Relaxed structures: Pd8GaGe2

The amount of Cd in Pd8GaGe2 was varied, by putting it in place of one Pd atom (next to 2 Ga, 2 Ge and 7 Pd) in cells of 33, 22 and 11 atoms. In each cell the atoms and the lattice relaxed.

Pd8GaGe2 (Immm), relaxed in PBEsol:
{"group": "Immm", "cell": {"a": 3.995, "b": 7.012, "c": 11.573}, "sites": [["Ga", "2b", 0, 0.5, 0.5], ["Ge", "4j", 0, 0.5, 0.1866], ["Pd", "4g", 0, 0.3093, 0], ["Pd", "4i", 0, 0, 0.1383], ["Pd", "8l", 0, 0.2229, 0.3366]]}

Pd8GaGe2 (Immm), relaxed in r2SCAN+rVV10:
{"group": "Immm", "cell": {"a": 4.0, "b": 7.033, "c": 11.607}, "sites": [["Ga", "2b", 0, 0.5, 0.5], ["Ge", "4j", 0, 0.5, 0.1862], ["Pd", "4g", 0, 0.3096, 0], ["Pd", "4i", 0, 0, 0.1377], ["Pd", "8l", 0, 0.2229, 0.3365]]}

Pd8GaGe2 (Immm), relaxed in HSE06:
{"group": "Immm", "cell": {"a": 4.0, "b": 7.055, "c": 11.697}, "sites": [["Ga", "2b", 0, 0.5, 0.5], ["Ge", "4j", 0, 0.5, 0.1858], ["Pd", "4g", 0, 0.3099, 0], ["Pd", "4i", 0, 0, 0.1374], ["Pd", "8l", 0, 0.2216, 0.3358]]}

Cd substituting for Pd (next to 2 Ga, 2 Ge and 7 Pd) in Pd8GaGe2 (Immm), 4.17% Cd, relaxed in r2SCAN:
{"group": "Imm2", "cell": {"a": 11.829, "b": 11.848, "c": 7.168}, "sites": [["Cd", "2a", 0, 0, 0.3034], ["Ga", "2b", 0, 0.5, 0.9938], ["Ga", "4d", 0, 0.1636, 0.9547], ["Ge", "4c", 0.2096, 0, 0.512], ["Ge", "8e", 0.1838, 0.3314, 0.5027], ["Pd", "2a", 0, 0, 0.6788], ["Pd", "4c", 0.1386, 0, 0.9987], ["Pd", "4c", 0.1511, 0.5, 0.2883], ["Pd", "4c", 0.1573, 0.5, 0.7192], ["Pd", "4d", 0, 0.3209, 0.3159], ["Pd", "4d", 0, 0.3263, 0.6917], ["Pd", "8e", 0.1322, 0.3297, 0.006], ["Pd", "8e", 0.1693, 0.1606, 0.2843], ["Pd", "8e", 0.1711, 0.1638, 0.7228]]}

Cd substituting for Pd (next to 2 Ga, 2 Ge and 7 Pd) in Pd8GaGe2 (Immm), 4.17% Cd, relaxed in PBEsol:
{"group": "Imm2", "cell": {"a": 11.697, "b": 11.855, "c": 7.083}, "sites": [["Cd", "2a", 0, 0, 0.304], ["Ga", "2b", 0, 0.5, 0.9935], ["Ga", "4d", 0, 0.1669, 0.971], ["Ge", "4c", 0.2069, 0, 0.5119], ["Ge", "8e", 0.1847, 0.3311, 0.5016], ["Pd", "2a", 0, 0, 0.6791], ["Pd", "4c", 0.1379, 0, 0.9967], ["Pd", "4c", 0.1527, 0.5, 0.2883], ["Pd", "4c", 0.1593, 0.5, 0.7181], ["Pd", "4d", 0, 0.3231, 0.3129], ["Pd", "4d", 0, 0.3285, 0.6924], ["Pd", "8e", 0.1358, 0.3321, 0.0044], ["Pd", "8e", 0.1673, 0.1617, 0.28], ["Pd", "8e", 0.1681, 0.1646, 0.7241]]}

Cd substituting for Pd (next to 2 Ga, 2 Ge and 7 Pd) in Pd8GaGe2 (Immm), 4.17% Cd, relaxed in r2SCAN+rVV10:
{"group": "Imm2", "cell": {"a": 11.739, "b": 11.858, "c": 7.111}, "sites": [["Cd", "2a", 0, 0, 0.3041], ["Ga", "2b", 0, 0.5, 0.9932], ["Ga", "4d", 0, 0.1666, 0.967], ["Ge", "4c", 0.2076, 0, 0.512], ["Ge", "8e", 0.1843, 0.3311, 0.502], ["Pd", "2a", 0, 0, 0.6781], ["Pd", "4c", 0.1371, 0, 0.9971], ["Pd", "4c", 0.1525, 0.5, 0.2888], ["Pd", "4c", 0.1589, 0.5, 0.7179], ["Pd", "4d", 0, 0.3226, 0.3137], ["Pd", "4d", 0, 0.3281, 0.6922], ["Pd", "8e", 0.1349, 0.3319, 0.0048], ["Pd", "8e", 0.1675, 0.1614, 0.281], ["Pd", "8e", 0.1688, 0.1644, 0.7241]]}

Cd substituting for Pd (next to 2 Ga, 2 Ge and 7 Pd) in Pd8GaGe2 (Immm), 4.17% Cd, relaxed in HSE06:
{"group": "Imm2", "cell": {"a": 11.738, "b": 11.905, "c": 7.186}, "sites": [["Cd", "2a", 0, 0, 0.6969], ["Ga", "2b", 0, 0.5, 0.5066], ["Ga", "4c", 0.1621, 0, 0.0518], ["Ge", "4d", 0, 0.2143, 0.4879], ["Ge", "8e", 0.169, 0.3165, 0.9971], ["Pd", "2a", 0, 0, 0.3221], ["Pd", "4c", 0.1753, 0.5, 0.809], ["Pd", "4c", 0.1812, 0.5, 0.183], ["Pd", "4d", 0, 0.1399, 0.0007], ["Pd", "4d", 0, 0.3442, 0.7827], ["Pd", "4d", 0, 0.3502, 0.2095], ["Pd", "8e", 0.1594, 0.1706, 0.7124], ["Pd", "8e", 0.1631, 0.1725, 0.2787], ["Pd", "8e", 0.1714, 0.3684, 0.4933]]}

Cd substituting for Pd (next to 2 Ga, 2 Ge and 7 Pd) in Pd8GaGe2 (Immm), 6.25% Cd, relaxed in r2SCAN:
22
Lattice="-1.947 -3.6194 5.9816 1.947 3.6194 5.9816 -7.7973 0.0058 0" pbc="T T T"
Pd -0.01 0.032 1.585
Pd -3.886 0.056 1.572
Ge -1.95 0.104 3.5
Ge -5.854 0.031 3.773
Pd -3.893 1.621 3.945
Pd -7.822 -1.544 3.986
Pd -0.013 1.574 3.99
Pd -3.866 -1.466 4.057
Cd -1.892 -1.378 5.982
Pd -5.89 -1.323 5.982
Pd -1.979 1.312 5.982
Pd -5.83 1.381 5.982
Ga -3.879 3.246 5.982
Ga -0.02 3.245 5.982
Pd -3.866 -1.466 7.906
Pd -7.822 -1.544 7.977
Pd -3.893 1.621 8.018
Pd -0.013 1.574 7.974
Ge -5.854 0.031 8.19
Ge -1.95 0.104 8.463
Pd -0.01 0.032 10.379
Pd -3.886 0.056 10.392

Cd substituting for Pd (next to 2 Ga, 2 Ge and 7 Pd) in Pd8GaGe2 (Immm), 6.25% Cd, relaxed in PBEsol:
22
Lattice="-1.9588 -3.5576 5.8925 1.9588 3.5576 5.8925 -7.8483 0.0077 0" pbc="T T T"
Pd -3.912 0.032 1.613
Pd -0.011 0.013 1.58
Ge -1.962 0.097 3.478
Ge -5.893 0.016 3.711
Pd -7.868 -1.554 3.927
Pd -3.921 1.603 3.924
Pd -0.011 1.554 3.948
Pd -3.896 -1.476 4.027
Cd -1.89 -1.351 5.892
Pd -5.94 -1.346 5.892
Pd -5.877 1.349 5.892
Pd -1.983 1.314 5.892
Ga -3.888 3.333 5.892
Ga -0.039 3.325 5.892
Pd -3.896 -1.476 7.758
Pd -0.011 1.554 7.836
Pd -7.868 -1.554 7.858
Pd -3.921 1.603 7.861
Ge -5.893 0.016 8.074
Ge -1.962 0.097 8.307
Pd -3.912 0.032 10.172
Pd -0.011 0.013 10.205

Cd substituting for Pd (next to 2 Ga, 2 Ge and 7 Pd) in Pd8GaGe2 (Immm), 6.25% Cd, relaxed in r2SCAN+rVV10:
22
Lattice="-1.9576 -3.582 5.9095 1.9576 3.582 5.9095 -7.841 0.0065 0" pbc="T T T"
Pd -3.909 0.038 1.585
Pd -0.01 0.02 1.579
Ge -1.96 0.099 3.478
Ge -5.888 0.022 3.722
Pd -7.863 -1.554 3.945
Pd -3.917 1.609 3.92
Pd -3.891 -1.475 4.029
Pd -0.011 1.564 3.958
Cd -1.896 -1.364 5.909
Pd -5.928 -1.333 5.909
Pd -1.986 1.304 5.909
Pd -5.865 1.363 5.909
Ga -3.895 3.303 5.909
Ga -0.028 3.308 5.909
Pd -3.891 -1.475 7.79
Pd -7.863 -1.554 7.874
Pd -3.917 1.609 7.898
Pd -0.011 1.564 7.861
Ge -5.888 0.022 8.097
Ge -1.96 0.099 8.341
Pd -3.909 0.038 10.234
Pd -0.01 0.02 10.24

Cd substituting for Pd (next to 2 Ga, 2 Ge and 7 Pd) in Pd8GaGe2 (Immm), 6.25% Cd, relaxed in HSE06:
22
Lattice="-1.9282 -3.6282 6.0231 1.9282 3.6282 6.0231 -7.7265 0.0082 0" pbc="T T T"
Pd -0.008 0.038 1.588
Pd -3.854 0.062 1.588
Ge -1.934 0.104 3.476
Ge -5.799 0.033 3.807
Pd -7.759 -1.522 3.994
Pd -3.854 1.618 3.96
Pd -0.02 1.562 4.023
Pd -3.821 -1.452 4.092
Cd -1.85 -1.37 6.023
Pd -5.852 -1.322 6.023
Pd -1.973 1.313 6.023
Pd -5.77 1.381 6.023
Ga -3.841 3.219 6.023
Ga -0.027 3.233 6.023
Pd -3.821 -1.452 7.955
Pd -0.02 1.562 8.023
Pd -7.759 -1.522 8.052
Pd -3.854 1.618 8.086
Ge -5.799 0.033 8.239
Ge -1.934 0.104 8.57
Pd -0.008 0.038 10.458
Pd -3.854 0.062 10.458

Cd substituting for Pd (next to 2 Ga, 2 Ge and 7 Pd) in Pd8GaGe2 (Immm), 12.5% Cd, relaxed in r2SCAN:
11
Lattice="-3.7472 0 0 0 7.4727 0 1.8736 -3.7364 -6.1878" pbc="T T T"
Pd -1.874 3.81 -4.636
Pd 0 -1.41 -4.147
Pd 0 1.618 -4.069
Ge -1.874 0.135 -3.491
Ge 0 3.872 -2.697
Pd -1.874 5.355 -2.119
Pd -1.874 2.326 -2.041
Pd 0 0.074 -1.552
Cd 0 2.321 0
Pd 0 5.023 0
Ga -1.874 6.767 0

Cd substituting for Pd (next to 2 Ga, 2 Ge and 7 Pd) in Pd8GaGe2 (Immm), 12.5% Cd, relaxed in PBEsol:
11
Lattice="-3.7714 0 0 0 7.3483 0 1.8857 -3.6742 -6.0985" pbc="T T T"
Pd -1.886 3.736 -4.534
Pd 0 -1.422 -4.095
Pd 0 1.597 -4.024
Ge -1.886 0.122 -3.488
Ge 0 3.796 -2.61
Pd -1.886 5.271 -2.075
Pd -1.886 2.253 -2.004
Pd 0 0.062 -1.564
Cd 0 2.278 0
Pd 0 4.964 0
Ga -1.886 6.738 0

Cd substituting for Pd (next to 2 Ga, 2 Ge and 7 Pd) in Pd8GaGe2 (Immm), 12.5% Cd, relaxed in r2SCAN+rVV10:
11
Lattice="-3.7506 0 0 0 7.4114 0 1.8753 -3.7057 -6.1391" pbc="T T T"
Pd -1.875 3.775 -4.589
Pd 0 -1.413 -4.122
Pd 0 1.609 -4.041
Ge -1.875 0.13 -3.487
Ge 0 3.836 -2.653
Pd -1.875 5.314 -2.098
Pd -1.875 2.293 -2.017
Pd 0 0.069 -1.55
Cd 0 2.301 0
Pd 0 4.988 0
Ga -1.875 6.744 0

Cd substituting for Pd (next to 2 Ga, 2 Ge and 7 Pd) in Pd8GaGe2 (Immm), 12.5% Cd, relaxed in HSE06:
11
Lattice="-3.7056 0 0 0 7.4997 0 1.8528 -3.7498 -6.2348" pbc="T T T"
Pd -1.853 3.827 -4.659
Pd 0 -1.404 -4.175
Pd 0 1.625 -4.097
Ge -1.853 0.14 -3.496
Ge 0 3.89 -2.739
Pd -1.853 2.346 -2.06
Pd -1.853 5.375 -2.138
Pd 0 0.077 -1.576
Cd 0 2.325 0
Pd 0 5.027 0
Ga -1.853 6.773 0
